Crystal record: Sc2NiAl3 (R-3m)

This crystal was built from Hf2NiAl3 (R-3m) by replacing Hf by Sc.

Our DFT code relaxed the cell in r2SCAN, with our DFT code's soft PAW datasets, plane waves to 500 eV, Gaussian smearing of 0.1 eV. That geometry also served for PBEsol+SOC (VASP). A copy was also relaxed with the hybrid HSE06 (our DFT code) and PBEsol (our DFT code).

Computing times, on virtual CPUs of a shared AMD EPYC server
Method | k-points | One run
r2SCAN (our DFT code) | 8×8×8 | 32 s on 1 CPU
PBEsol (our DFT code) | 8×8×8 | 21 s on 1 CPU
PBEsol+SOC (VASP) | 8×8×8 | not given
r2SCAN (our DFT code, second run) | 8×8×8 | 23 s on 1 CPU
TM (VASP) | 8×8×8 | not given
sX-LDA (VASP) | 6×6×6 | not given
HSE06 (our DFT code) | 7×7×7 | 32 s on 4 CPUs
PBEsol+DMFT (w2dynamics) | 10×10×10 | not given
One run is the wall time to compute the 6-atom cell from scratch, at fixed geometry with those k-points, plus any analysis of its bands, orbitals and charges, which differs between methods. sX-LDA (VASP) takes its exact exchange from every second k-point along each axis. DMFT's k-points and times are for primitive cells, which can have fewer atoms, and one run covers its bands and all the iterations of its loop.

The properties listed below are for a state with no moment on Ni. HSE06 tends to make a metal's bands too wide and its moments too large, so a GGA is often nearer to measurement. The density of states is a broadened average over interpolated bands, and can be 20% or more from the value at the Fermi level itself.

{"space_group": "R-3m (No. 166, hexagonal axes)", "abc_angstrom": [5.285, 5.285, 12.362], "angles": [90, 90, 120], "sites": [["Al", "9d", 0, 0.5, 0.5], ["Ni", "3a", 0, 0, 0], ["Sc", "6c", 0, 0, 0.3744]]}

Property | r2SCAN | HSE06 | PBEsol | PBEsol+SOC
Formation energy (eV/atom) | −0.611 | −0.605 | −0.574 | n/a
Volume per atom (Å³) | 16.61 | 16.70 | 16.38 | n/a
Bulk modulus (GPa) | 108 | 105 | 106 | n/a
Density of states at E_F (states/eV per atom) | 0.70 | 0.55 | 0.77 | 0.78
Shear modulus (GPa) | 76 | n/a | 72 | n/a
Debye temperature from elasticity (K) | 574 | n/a | 558 | n/a
Highest phonon at Γ (cm⁻¹) | n/a | 444 | 453 | n/a

It has no band gap in r2SCAN, and the states at the Fermi level are mainly Sc d and Al p. It has none in sX-LDA or HSE06 either. Dynamical mean-field theory (PBEsol+DMFT in w2dynamics; U = 8.5 eV and J = 0.93 eV on Ni d) describes the paramagnet at 600 K. Such results depend on U and J. The paramagnet is a Fermi liquid. It has a mass enhancement of 1.1 and no large unscreened d moment.

At 0 K, PBEsol finds no imaginary vibration at the zone centre.